Relaxed structures: SrMg2N2

The amount of Sb in SrMg2N2 was varied, by putting it in place of one Mg atom in cells of 45, 20 and 10 atoms. In each cell the atoms and the lattice relaxed.

SrMg2N2 (P-3m1), relaxed in PW91 (Quantum ESPRESSO):
{"group": "P-3m1", "cell": {"a": 3.635, "c": 6.385}, "sites": [["Mg", "2d", "1/3", "2/3", 0.8683], ["N", "2d", "1/3", "2/3", 0.2208], ["Sr", "1b", 0, 0, 0.5]]}

SrMg2N2 (P-3m1), relaxed in r2SCAN+SOC (VASP):
{"group": "P-3m1", "cell": {"a": 3.61, "c": 6.348}, "sites": [["Mg", "2d", "1/3", "2/3", 0.8696], ["N", "2d", "1/3", "2/3", 0.2188], ["Sr", "1b", 0, 0, 0.5]]}

Sb substituting for Mg in SrMg2N2 (P-3m1), 5.56% Sb, spin-polarized, relaxed in PBE (VASP):
{"group": "R3m", "cell": {"a": 10.987, "c": 19.347}, "sites": [["Mg", "3a", 0, 0, 0.1557], ["Mg", "3a", 0, 0, 0.821], ["Mg", "9b", 0.1026, 0.5513, 0.0682], ["Mg", "9b", 0.11, 0.2201, 0.0661], ["Mg", "9b", 0.111, 0.2219, 0.7336], ["Mg", "18c", 0.0063, 0.3363, 0.8207], ["N", "3a", 0, 0, 0.0381], ["N", "3a", 0, 0, 0.3853], ["N", "3a", 0, 0, 0.7065], ["N", "9b", 0.0915, 0.5457, 0.1791], ["N", "9b", 0.1093, 0.5546, 0.517], ["N", "9b", 0.1109, 0.5555, 0.8505], ["N", "18c", 0.0005, 0.3335, 0.7036], ["Sb", "3a", 0, 0, 0.4992], ["Sr", "9b", 0.2207, 0.4414, 0.9446], ["Sr", "9b", 0.221, 0.4419, 0.281], ["Sr", "9b", 0.2217, 0.1109, 0.9427]]}

Sb substituting for Mg in SrMg2N2 (P-3m1), 12.5% Sb, spin-polarized, relaxed in PBE (VASP):
{"group": "P3m1", "cell": {"a": 7.287, "c": 6.696}, "sites": [["Mg", "1c", "2/3", "1/3", 0.8733], ["Mg", "3d", 0.0006, 0.5003, 0.128], ["Mg", "3d", 0.1613, 0.3227, 0.8611], ["N", "1a", 0, 0, 0.7074], ["N", "1c", "2/3", "1/3", 0.2091], ["N", "3d", 0.1789, 0.3578, 0.225], ["N", "3d", 0.5005, 0.0009, 0.7877], ["Sb", "1a", 0, 0, 0.1721], ["Sr", "1b", "1/3", "2/3", 0.5089], ["Sr", "3d", 0.3409, 0.1705, 0.5079]]}

Sb substituting for Mg in SrMg2N2 (P-3m1), 25% Sb, relaxed in PBE (VASP):
10
Lattice="3.5732 0 0 -1.7866 3.0945 0 0 0 15.0917" pbc="T T T"
Mg 1.787 1.031 0.792
N 0 2.063 1.474
Sr 0 0 3.147
N 1.787 1.031 4.99
Sb 0 2.063 6.063
Mg 1.787 1.031 9.352
N 0 2.063 10.078
Sr 0 0 11.73
N 1.787 1.031 13.688
Mg 0 2.063 14.144

Sb substituting for Mg in SrMg2N2 (P-3m1), 25% Sb, relaxed in PW91 (Quantum ESPRESSO):
10
Lattice="3.5696 0 0 -1.7848 3.0914 0 0 0 15.0673" pbc="T T T"
Mg 1.785 1.03 0.792
N 0 2.061 1.475
Sr 0 0 3.141
N 1.785 1.03 4.974
Sb 0 2.061 6.059
Mg 1.785 1.03 9.34
N 0 2.061 10.068
Sr 0 0 11.711
N 1.785 1.03 13.661
Mg 0 2.061 14.117

Sb substituting for Mg in SrMg2N2 (P-3m1), 25% Sb, relaxed in r2SCAN+SOC (VASP):
10
Lattice="3.5471 0 0 -1.7735 3.0719 0 0 0 15.0719" pbc="T T T"
Mg 1.774 1.024 0.78
N 0 2.048 1.443
Sr 0 0 3.122
N 1.774 1.024 4.955
Sb 0 2.048 6.011
Mg 1.774 1.024 9.384
N 0 2.048 10.088
Sr 0 0 11.746
N 1.774 1.024 13.686
Mg 0 2.048 14.145
